Trigonal AuSbSn2 from first principles

AuSbSn2 was modelled from AuInSn2 (P-3m1; itself made from AuSn by substitution) by replacing In by Sb.

How was it computed?
We optimised the atoms and lattice with plane-wave PBE in GPAW, keeping the symmetry. For comparison we relaxed it with the machine-learned potential PET-OMat-S and PBEsol (VASP).

Computing times, on virtual CPUs of a shared server
Method | k-points | One run
PBE (GPAW) | 9×9×6 | 2.2 min on 2 CPUs
PBEsol (VASP) | 9×9×6 | not given
r2SCAN+rVV10 (VASP) | 9×9×6 | not given
PET-OMat-S | n/a | under 1 s on 1 CPU
One run is the wall time to compute the 4-atom cell from scratch, at fixed geometry with those k-points, plus any analysis of its bands, orbitals and charges, which differs between methods.

A machine-learned potential finds that this structure, once disturbed, distorts and gains at least 24 meV per atom. The density of states is a broadened average over interpolated bands, and can be 20% or more from the value at the Fermi level itself. The Fermi velocity is from interpolated bands, which at times puts it 10 to 20% too low.

Where are the atoms?
data_AuSbSn2
_symmetry_space_group_name_H-M 'P-3m1'
_symmetry_Int_Tables_number 164
_cell_length_a 4.399
_cell_length_b 4.399
_cell_length_c 6.509
_cell_angle_alpha 90
_cell_angle_beta 90
_cell_angle_gamma 120
loop_
_atom_site_label
_atom_site_fract_x
_atom_site_fract_y
_atom_site_fract_z
Sb1 0 0 0.5
Sn1 0.3333 0.6667 0.2126
Au1 0 0 0

What is known of its stability?
At 0 K, local-orbital PBE in the program CP2K finds no imaginary vibration at the zone centre, though PET-OMat-S finds it unstable, with imaginary vibration in a supercell of 32 atoms (down to 33i cm⁻¹).

What does the calculation predict?
Property | PBE | PET-OMat-S | PBEsol
Formation energy (eV/atom) | −0.039 | −0.027 | −0.071
Volume per atom (Å³) | 27.27 | 27.60 | 25.90
Bulk modulus (GPa) | n/a | 39 | n/a
Density of states at E_F (states/eV per atom) | 0.47 | n/a | 0.46
Highest phonon at Γ (cm⁻¹) | n/a | 107 | n/a
Mean Fermi velocity (10⁵ m/s) | 9.8 | n/a | 10.2

It has no band gap in PBE.